Pd8SnGe (C2/m)

Pd8SnGe was modelled from Pd4Si (Cmmm) by replacing Si by Sn, then replacing 50% of the Sn by Ge in an ordered pattern.

r2SCAN: meta-GGA DFT (our DFT code), gave the structure
HSE06: hybrid DFT (our DFT code), relaxed for itself
PBEsol: plane-wave DFT (our DFT code), relaxed for itself

Computing times, on virtual CPUs of a shared AMD EPYC server
Method | k-points | One run
r2SCAN (our DFT code) | 6×6×6 | 1.7 min on 1 CPU
PBEsol (our DFT code) | 6×6×6 | 60 s on 1 CPU
revTPSS (VASP) | 6×6×6 | not given
SCAN+rVV10 (VASP) | 6×6×6 | not given
HISS (our DFT code) | 6×6×6 | 68 s on 8 CPUs
HSE06 (our DFT code) | 6×6×6 | 84 s on 8 CPUs
One run is the wall time to compute the 10-atom cell from scratch, at fixed geometry with those k-points, plus any analysis of its bands, orbitals and charges, which differs between methods.

HSE06 tends to make a metal's bands too wide and its moments too large, so a GGA is often nearer to measurement. The density of states is a broadened average over interpolated bands, and can be 20% or more from the value at the Fermi level itself.

Property | r2SCAN | HSE06 | PBEsol
Formation energy (eV/atom) | −0.293 | −0.443 | −0.277
Volume per atom (Å³) | 16.65 | 16.65 | 16.30
Bulk modulus (GPa) | n/a | n/a | 164
Density of states within 0.4 eV of E_F (states/eV per atom) | 0.44 | 0.30 | 0.50

It has no band gap in r2SCAN, and the states at the Fermi level are mainly Pd d. It has none in HISS or HSE06 either.

At 0 K, r2SCAN finds no imaginary vibration at the zone centre. Its r2SCAN energy of mixing from Pd4Sn and Pd4Ge in the Cmmm structure is +18 meV/atom.

The crystal is monoclinic (C2/m). Its primitive cell in JSON:
{"lattice_angstrom": [[4.1087, 0.0075, 3.9812], [-4.1087, -0.0075, 3.9812], [2.0437, -5.0852, 0.0]], "species": ["Ge", "Sn", "Pd", "Pd", "Pd", "Pd", "Pd", "Pd", "Pd", "Pd"], "fractional": [[0.0, 0.0, 0.0], [0.5, 0.5, 0.0], [0.1693, 0.8307, 0.2936], [0.678, 0.322, 0.3114], [0.322, 0.678, 0.6886], [0.8307, 0.1693, 0.7064], [0.3201, 0.1638, 0.6903], [0.8362, 0.6799, 0.6903], [0.6799, 0.8362, 0.3097], [0.1638, 0.3201, 0.3097]]}